Relaxed structures: V4C2PS

In V4C2PS, every V atom was replaced by Ti, Nb or Ta. Each began in the structure of V4C2PS, and the atoms and the lattice relaxed within its symmetry.

V4C2PS (P-6m2), relaxed in SOGGA11 (VASP):
{"group": "P-6m2", "cell": {"a": 3.121, "c": 10.988}, "sites": [["C", "2i", "2/3", "1/3", 0.2516], ["P", "1a", 0, 0, 0], ["S", "1d", "1/3", "2/3", 0.5], ["V", "2g", 0, 0, 0.3476], ["V", "2h", "1/3", "2/3", 0.1541]]}

V4C2PS (P-6m2), relaxed in r2SCAN+SOC (our DFT code):
{"group": "P-6m2", "cell": {"a": 3.091, "c": 10.745}, "sites": [["C", "2i", "2/3", "1/3", 0.2507], ["P", "1a", 0, 0, 0], ["S", "1d", "1/3", "2/3", 0.5], ["V", "2g", 0, 0, 0.3448], ["V", "2h", "1/3", "2/3", 0.1524]]}

Ti4C2PS (P-6m2), relaxed in PBEsol (our DFT code):
{"group": "P-6m2", "cell": {"a": 3.156, "c": 11.286}, "sites": [["C", "2i", "2/3", "1/3", 0.2517], ["P", "1a", 0, 0, 0], ["S", "1d", "1/3", "2/3", 0.5], ["Ti", "2g", 0, 0, 0.3516], ["Ti", "2h", "1/3", "2/3", 0.1505]]}

Ti4C2PS (P-6m2), relaxed in SOGGA11 (VASP):
{"group": "P-6m2", "cell": {"a": 3.219, "c": 11.483}, "sites": [["C", "2i", "2/3", "1/3", 0.2524], ["P", "1a", 0, 0, 0], ["S", "1d", "1/3", "2/3", 0.5], ["Ti", "2g", 0, 0, 0.352], ["Ti", "2h", "1/3", "2/3", 0.1508]]}

Ti4C2PS (P-6m2), relaxed in r2SCAN+SOC (our DFT code):
{"group": "P-6m2", "cell": {"a": 3.196, "c": 11.327}, "sites": [["C", "2i", "2/3", "1/3", 0.2515], ["P", "1a", 0, 0, 0], ["S", "1d", "1/3", "2/3", 0.5], ["Ti", "2g", 0, 0, 0.3504], ["Ti", "2h", "1/3", "2/3", 0.1494]]}

Nb4C2PS (P-6m2), relaxed in r2SCAN (our DFT code):
{"group": "P-6m2", "cell": {"a": 3.317, "c": 11.532}, "sites": [["C", "2i", "2/3", "1/3", 0.2504], ["Nb", "2g", 0, 0, 0.3438], ["Nb", "2h", "1/3", "2/3", 0.1499], ["P", "1a", 0, 0, 0], ["S", "1d", "1/3", "2/3", 0.5]]}

Nb4C2PS (P-6m2), relaxed in PBEsol (our DFT code):
{"group": "P-6m2", "cell": {"a": 3.267, "c": 11.549}, "sites": [["C", "2i", "2/3", "1/3", 0.2501], ["Nb", "2g", 0, 0, 0.3463], ["Nb", "2h", "1/3", "2/3", 0.15], ["P", "1a", 0, 0, 0], ["S", "1d", "1/3", "2/3", 0.5]]}

Nb4C2PS (P-6m2), relaxed in SOGGA11 (VASP):
{"group": "P-6m2", "cell": {"a": 3.298, "c": 11.58}, "sites": [["C", "2i", "2/3", "1/3", 0.2507], ["Nb", "2g", 0, 0, 0.3459], ["Nb", "2h", "1/3", "2/3", 0.1516], ["P", "1a", 0, 0, 0], ["S", "1d", "1/3", "2/3", 0.5]]}

Nb4C2PS (P-6m2), relaxed in r2SCAN+SOC (our DFT code):
{"group": "P-6m2", "cell": {"a": 3.316, "c": 11.538}, "sites": [["C", "2i", "2/3", "1/3", 0.2503], ["Nb", "2g", 0, 0, 0.3438], ["Nb", "2h", "1/3", "2/3", 0.1498], ["P", "1a", 0, 0, 0], ["S", "1d", "1/3", "2/3", 0.5]]}

Ta4C2PS (P-6m2), relaxed in PBEsol (our DFT code):
{"group": "P-6m2", "cell": {"a": 3.26, "c": 11.526}, "sites": [["C", "2i", "2/3", "1/3", 0.2499], ["P", "1a", 0, 0, 0], ["S", "1d", "1/3", "2/3", 0.5], ["Ta", "2g", 0, 0, 0.3454], ["Ta", "2h", "1/3", "2/3", 0.1499]]}

Ta4C2PS (P-6m2), relaxed in SOGGA11 (VASP):
{"group": "P-6m2", "cell": {"a": 3.322, "c": 11.597}, "sites": [["C", "2i", "2/3", "1/3", 0.2504], ["P", "1a", 0, 0, 0], ["S", "1d", "1/3", "2/3", 0.5], ["Ta", "2g", 0, 0, 0.345], ["Ta", "2h", "1/3", "2/3", 0.1513]]}

Ta4C2PS (P-6m2), relaxed in r2SCAN+SOC (our DFT code):
{"group": "P-6m2", "cell": {"a": 3.302, "c": 11.488}, "sites": [["C", "2i", "2/3", "1/3", 0.2501], ["P", "1a", 0, 0, 0], ["S", "1d", "1/3", "2/3", 0.5], ["Ta", "2g", 0, 0, 0.3425], ["Ta", "2h", "1/3", "2/3", 0.1497]]}

Ta4C2PS (P-6m2), held on the lattice of V4C2PS, relaxed in r2SCAN (our DFT code):
{"group": "P-6m2", "cell": {"a": 3.091, "c": 10.742}, "sites": [["C", "2i", "2/3", "1/3", 0.2506], ["P", "1a", 0, 0, 0], ["S", "1d", "1/3", "2/3", 0.5], ["Ta", "2g", 0, 0, 0.352], ["Ta", "2h", "1/3", "2/3", 0.1485]]}

Ta4C2PS (P-6m2), held on the lattice of V4C2PS, relaxed in PBEsol (our DFT code):
{"group": "P-6m2", "cell": {"a": 3.052, "c": 10.74}, "sites": [["C", "2i", "2/3", "1/3", 0.2507], ["P", "1a", 0, 0, 0], ["S", "1d", "1/3", "2/3", 0.5], ["Ta", "2g", 0, 0, 0.3534], ["Ta", "2h", "1/3", "2/3", 0.1481]]}

Ta4C2PS (P-6m2), held on the lattice of V4C2PS, relaxed in SOGGA11 (VASP):
{"group": "P-6m2", "cell": {"a": 3.121, "c": 10.988}, "sites": [["C", "2i", "2/3", "1/3", 0.2507], ["P", "1a", 0, 0, 0], ["S", "1d", "1/3", "2/3", 0.5], ["Ta", "2g", 0, 0, 0.3521], ["Ta", "2h", "1/3", "2/3", 0.1489]]}

Ta4C2PS (P-6m2), held on the lattice of V4C2PS, relaxed in r2SCAN+SOC (our DFT code):
{"group": "P-6m2", "cell": {"a": 3.091, "c": 10.745}, "sites": [["C", "2i", "2/3", "1/3", 0.2506], ["P", "1a", 0, 0, 0], ["S", "1d", "1/3", "2/3", 0.5], ["Ta", "2g", 0, 0, 0.3518], ["Ta", "2h", "1/3", "2/3", 0.1484]]}
